Relaxed structures: ZrPdSe4

A uniaxial stress strained ZrPdSe4 along [001]. Positive strain is tensile. Indices refer to the conventional cell of the ordered crystal (P2/m). On the hexagonal axes of the simpler crystal in which Zr and Pd aren't told apart, [001] is of the type <10-10>. The atoms and the rest of the lattice relaxed, so that the only stress is the imposed one.

ZrPdSe4 (P2/m), -2.4% uniaxial strain along [001], relaxed in rev-vdW-DF2 (VASP):
{"group": "P2/m", "cell": {"a": 5.965, "b": 3.776, "c": 5.97, "beta": 93.27}, "sites": [["Pd", "1a", 0, 0, 0], ["Se", "2m", 0.2799, 0, 0.6763], ["Se", "2n", 0.2569, 0.5, 0.1499], ["Zr", "1f", 0, 0.5, 0.5]]}

ZrPdSe4 (P2/m), -1.2% uniaxial strain along [001], relaxed in rev-vdW-DF2 (VASP):
{"group": "P2/m", "cell": {"a": 5.923, "b": 3.774, "c": 6.044, "beta": 92.7}, "sites": [["Pd", "1a", 0, 0, 0], ["Se", "2m", 0.2796, 0, 0.6757], ["Se", "2n", 0.2564, 0.5, 0.149], ["Zr", "1f", 0, 0.5, 0.5]]}

ZrPdSe4 (P2/m), +1.2% uniaxial strain along [001], relaxed in rev-vdW-DF2 (VASP):
{"group": "P2/m", "cell": {"a": 5.845, "b": 3.766, "c": 6.19, "beta": 91.72}, "sites": [["Pd", "1a", 0, 0, 0], ["Se", "2m", 0.2792, 0, 0.6752], ["Se", "2n", 0.2554, 0.5, 0.148], ["Zr", "1f", 0, 0.5, 0.5]]}

ZrPdSe4 (P2/m), +2.4% uniaxial strain along [001], relaxed in rev-vdW-DF2 (VASP):
{"group": "P2/m", "cell": {"a": 5.809, "b": 3.76, "c": 6.264, "beta": 91.26}, "sites": [["Pd", "1a", 0, 0, 0], ["Se", "2m", 0.279, 0, 0.6749], ["Se", "2n", 0.2548, 0.5, 0.1477], ["Zr", "1f", 0, 0.5, 0.5]]}

ZrPdSe4 (P2/m), +2.4% uniaxial strain along [001], other dimensions held, relaxed in rev-vdW-DF2 (VASP):
{"group": "P2/m", "cell": {"a": 5.883, "b": 3.77, "c": 6.264, "beta": 92.22}, "sites": [["Pd", "1a", 0, 0, 0], ["Se", "2m", 0.2743, 0, 0.6802], ["Se", "2n", 0.2528, 0.5, 0.1511], ["Zr", "1f", 0, 0.5, 0.5]]}
